Relaxed structures: HfVSn2S8

In HfVSn2S8, the spins of the V atoms were started parallel, alternating in sign from one plane of V to the next, or absent. The atoms, the lattice and the sizes of the moments relaxed in each state.

HfVSn2S8 (P3m1), spins ferromagnetic, unstable to distortion according to a learned potential, relaxed in HSE06+D3(BJ):
{"group": "P3m1", "cell": {"a": 3.548, "c": 22.586}, "sites": [["Hf", "1a", 0, 0, 0.5062], ["S", "1b", "1/3", "2/3", 0.059], ["S", "1b", "1/3", "2/3", 0.3167], ["S", "1b", "1/3", "2/3", 0.5711], ["S", "1b", "1/3", "2/3", 0.8054], ["S", "1c", "2/3", "1/3", 0.1858], ["S", "1c", "2/3", "1/3", 0.4413], ["S", "1c", "2/3", "1/3", 0.6927], ["S", "1c", "2/3", "1/3", 0.928], ["Sn", "1a", 0, 0, 0.2513], ["Sn", "1a", 0, 0, 0.9935], ["V", "1a", 0, 0, 0.749]]}

HfVSn2S8 (P3m1), spins alternating (0001) planes, relaxed in rVV10:
{"group": "P3m1", "cell": {"a": 3.636, "c": 23.123}, "sites": [["Hf", "1a", 0, 0, 0.4928], ["S", "1b", "1/3", "2/3", 0.0737], ["S", "1b", "1/3", "2/3", 0.306], ["S", "1b", "1/3", "2/3", 0.5563], ["S", "1b", "1/3", "2/3", 0.815], ["S", "1c", "2/3", "1/3", 0.1946], ["S", "1c", "2/3", "1/3", 0.4293], ["S", "1c", "2/3", "1/3", 0.6832], ["S", "1c", "2/3", "1/3", 0.9419], ["Sn", "1a", 0, 0, 0.0078], ["Sn", "1a", 0, 0, 0.7491], ["V", "1a", 0, 0, 0.2503]]}

HfVSn2S8 (P3m1), spins alternating (0001) planes, relaxed in HSE06+D3(BJ):
{"group": "P3m1", "cell": {"a": 3.548, "c": 22.595}, "sites": [["Hf", "1a", 0, 0, 0.4938], ["S", "1b", "1/3", "2/3", 0.072], ["S", "1b", "1/3", "2/3", 0.3073], ["S", "1b", "1/3", "2/3", 0.5587], ["S", "1b", "1/3", "2/3", 0.8142], ["S", "1c", "2/3", "1/3", 0.1946], ["S", "1c", "2/3", "1/3", 0.4289], ["S", "1c", "2/3", "1/3", 0.6833], ["S", "1c", "2/3", "1/3", 0.941], ["Sn", "1a", 0, 0, 0.0065], ["Sn", "1a", 0, 0, 0.7487], ["V", "1a", 0, 0, 0.2509]]}

HfVSn2S8 (started in P3m1), spins alternating (10-10) planes, relaxed in rVV10:
{"group": "Pm", "cell": {"a": 6.323, "b": 3.622, "c": 23.21, "beta": 90.19}, "sites": [["Hf", "1a", 0.9947, 0, 0.4936], ["Hf", "1b", 0.4947, 0.5, 0.4936], ["S", "1a", 0.3266, 0, 0.4302], ["S", "1a", 0.3316, 0, 0.6834], ["S", "1a", 0.3337, 0, 0.9412], ["S", "1a", 0.3358, 0, 0.1945], ["S", "1a", 0.6556, 0, 0.3064], ["S", "1a", 0.6627, 0, 0.5568], ["S", "1a", 0.667, 0, 0.8147], ["S", "1a", 0.6689, 0, 0.0726], ["S", "1b", 0.1556, 0.5, 0.3064], ["S", "1b", 0.1627, 0.5, 0.5568], ["S", "1b", 0.167, 0.5, 0.8147], ["S", "1b", 0.1689, 0.5, 0.0726], ["S", "1b", 0.8266, 0.5, 0.4302], ["S", "1b", 0.8316, 0.5, 0.6834], ["S", "1b", 0.8337, 0.5, 0.9412], ["S", "1b", 0.8358, 0.5, 0.1945], ["Sn", "1a", 0.0012, 0, 0.0069], ["Sn", "1a", 0.9993, 0, 0.7491], ["Sn", "1b", 0.4993, 0.5, 0.7491], ["Sn", "1b", 0.5012, 0.5, 0.0069], ["V", "1a", 0.0227, 0, 0.2505], ["V", "1b", 0.523, 0.5, 0.2503]]}

HfVSn2S8 (P3m1), no spin, relaxed in rVV10:
{"group": "P3m1", "cell": {"a": 3.621, "c": 23.246}, "sites": [["Hf", "1a", 0, 0, 0.5067], ["S", "1b", "1/3", "2/3", 0.0584], ["S", "1b", "1/3", "2/3", 0.3167], ["S", "1b", "1/3", "2/3", 0.5702], ["S", "1b", "1/3", "2/3", 0.8058], ["S", "1c", "2/3", "1/3", 0.1852], ["S", "1c", "2/3", "1/3", 0.4432], ["S", "1c", "2/3", "1/3", 0.6935], ["S", "1c", "2/3", "1/3", 0.9268], ["Sn", "1a", 0, 0, 0.251], ["Sn", "1a", 0, 0, 0.9926], ["V", "1a", 0, 0, 0.7497]]}

HfVSn2S8 (P3m1), no spin, relaxed in HSE06+D3(BJ):
{"group": "P3m1", "cell": {"a": 3.517, "c": 22.623}, "sites": [["Hf", "1a", 0, 0, 0.5069], ["S", "1b", "1/3", "2/3", 0.0584], ["S", "1b", "1/3", "2/3", 0.3172], ["S", "1b", "1/3", "2/3", 0.5723], ["S", "1b", "1/3", "2/3", 0.8061], ["S", "1c", "2/3", "1/3", 0.1854], ["S", "1c", "2/3", "1/3", 0.4415], ["S", "1c", "2/3", "1/3", 0.6923], ["S", "1c", "2/3", "1/3", 0.9266], ["Sn", "1a", 0, 0, 0.2513], ["Sn", "1a", 0, 0, 0.9925], ["V", "1a", 0, 0, 0.7492]]}
